Computed properties of Mn2AsBr (P3m1)

This crystal was derived from Mn2PI (P3m1; itself made from ZnTe by substitution) by replacing I by Br, then replacing P by As.

Method
Our DFT code relaxed the cell in rVV10, with our DFT code's soft PAW datasets, plane waves to 420 eV, Gaussian smearing of 0.1 eV. That geometry also served for TPSS (VASP). A copy was also relaxed with LDA (VASP).

Computing times, on virtual CPUs of a shared Intel Xeon (Granite Rapids) server
Method | k-points | One run
rVV10 (our DFT code) | 12×12×6 | 1.9 min on 2 CPUs
LDA (VASP) | 12×12×6 | not given
TPSS (VASP) | 12×12×6 | not given
HSE06 (our DFT code) | 7×7×3 | 3.2 min on 2 CPUs
One run is the wall time to compute the 4-atom cell from scratch, at fixed geometry with those k-points, plus any analysis of its bands, orbitals and charges, which differs between methods.

A machine-learned potential finds that this structure, once disturbed, distorts and gains at least 47 meV per atom. The density of states is a broadened average over interpolated bands, and can be 20% or more from the value at the Fermi level itself. The formation energy's elemental references include the Br2 molecule and antiferromagnetic fcc Mn. The Fermi velocity is from interpolated bands, which at times puts it 10 to 20% too low. Bulk Mn2AsBr was computed with one antiparallel order, which can lower its symmetry. At its relaxed geometry under rVV10, the parallel order ends about 265 meV per magnetic atom higher, and no other order was tried. The geometry comes from the rVV10 functional, which tends to make lattice constants too large, by up to about 3%.

Structure
The crystal is trigonal (P3m1). Its primitive cell in POSCAR format:
Mn2AsBr
1.0
4.0044 0 0
-2.0022 3.4679 0
0 0 6.775
As Mn Br
1 2 1
Direct
0.3333 0.6667 0.4459
0.3333 0.6667 0.0892
0.6667 0.3333 0.3138
0.6667 0.3333 0.9011

Properties
Formation energy (eV/atom): rVV10 gives −0.098, LDA gives 0.016
Spin moment per atom (μB): rVV10 gives 0.00, TPSS gives 0.00, LDA gives 0.10
Volume per atom (Å³): rVV10 gives 23.52, LDA gives 17.61
Density of states at E_F (states/eV per atom): rVV10 gives 0.41, TPSS gives 0.32, LDA gives 0.99
Mean Fermi velocity (10⁵ m/s): rVV10 gives 1.3, TPSS gives 1.3, LDA gives 2.0

It has no band gap in rVV10, and the states at the Fermi level are mainly Mn d.